FeRhCo2 (P4/mmm)

This crystal was derived from FeRhNi2 (P4/mmm) by replacing Ni by Co.

Method
Structure relaxed by r2SCAN in the program VASP. Also run on that structure: the hybrid HSE06 (VASP). Relaxed separately: PBEsol (VASP).

Computing times, on virtual CPUs of a shared Intel Xeon server
Method | k-points | One run
r2SCAN (VASP) | 10×10×9 | not given
PBEsol (VASP) | 10×10×9 | not given
v2-sregTM (VASP) | 10×10×9 | not given
TPSS (VASP) | 10×10×9 | not given
HSE06 (VASP) | 8×8×8 | not given
RPA@PBEsol (VASP) | n/a | not given
PBEsol+DMFT (w2dynamics) | 16×16×16 | 13 min on 8 CPUs
One run is the wall time to compute the 4-atom cell from scratch, at fixed geometry with those k-points, plus any analysis of its bands, orbitals and charges, which differs between methods. HSE06 (VASP) takes its exact exchange from every second k-point along each axis. The RPA's time for a cell covers about twenty starts of its program, on the primitive cell and several k-meshes, which count as one run. DMFT's k-points and times are for primitive cells, which can have fewer atoms, and one run covers its bands and all the iterations of its loop.

r2SCAN tends to overstate a metal's moments. HSE06 tends to make a metal's bands too wide and its moments too large, so a GGA is often nearer to measurement. The density of states is a broadened average over interpolated bands, and can be 20% or more from the value at the Fermi level itself. Bulk FeRhCo2 was computed with parallel spins. At its relaxed geometry under PBEsol, the lower of two antiparallel starts ends about 20 meV per magnetic atom higher, and no other order was tried. That test may not hold for r2SCAN, which finds much larger moments.

Structure
The crystal is tetragonal (P4/mmm). Its primitive cell in JSON:
{"lattice_angstrom": [[3.6323, 0.0, 0.0], [0.0, 3.6323, 0.0], [0.0, 0.0, 3.6927]], "species": ["Fe", "Co", "Co", "Rh"], "fractional": [[0.0, 0.0, 0.0], [0.0, 0.5, 0.5], [0.5, 0.0, 0.5], [0.5, 0.5, 0.0]]}

Properties
Formation energy (eV/atom): r2SCAN gives −0.058, PBEsol gives 0.048
Spin moment per atom (μB): r2SCAN gives 1.94, HSE06 gives 2.06, PBEsol gives 1.49
Volume per atom (Å³): r2SCAN gives 12.18, PBEsol gives 11.47
Bulk modulus (GPa): r2SCAN gives 198, PBEsol gives 183
Density of states at E_F (states/eV per atom): r2SCAN gives 0.66, HSE06 gives 0.28, PBEsol gives 1.46
Shear modulus (GPa): r2SCAN gives 71, PBEsol gives 105

It has no band gap in r2SCAN. It has none in HSE06 either. The machine-learned potential PET-OMat-S disagrees on the bulk modulus, giving 121 GPa. Dynamical mean-field theory (PBEsol+DMFT in w2dynamics; U = 7.3 eV and J = 0.88 eV on Co d; U = 6.6 eV and J = 0.82 eV on Fe d; U = 4.5 eV and J = 0.67 eV on Rh d) describes the paramagnet at 600 K. Such results depend on U and J. The paramagnet is a bad metal, in which d electrons of Fe scatter too strongly to form quasiparticles, so it has no mass enhancement. It has unscreened d moments of up to 2.3 μB.

Stability
At 0 K, PBEsol finds no imaginary vibration at the zone centre. The RPA's numerical error is about 5 meV per atom in a crystal with a clear gap and 15 in one without (40 in a magnetic metal), or at times three times that, so it doesn't resolve smaller differences. Its formation energies count from magnetic elements whose own energies can be 0.1 to 0.2 eV per atom off. In RPA@PBEsol (VASP), at the r2SCAN geometry and so with some strain energy, this crystal's formation energy from the elements is −0.015 eV/atom.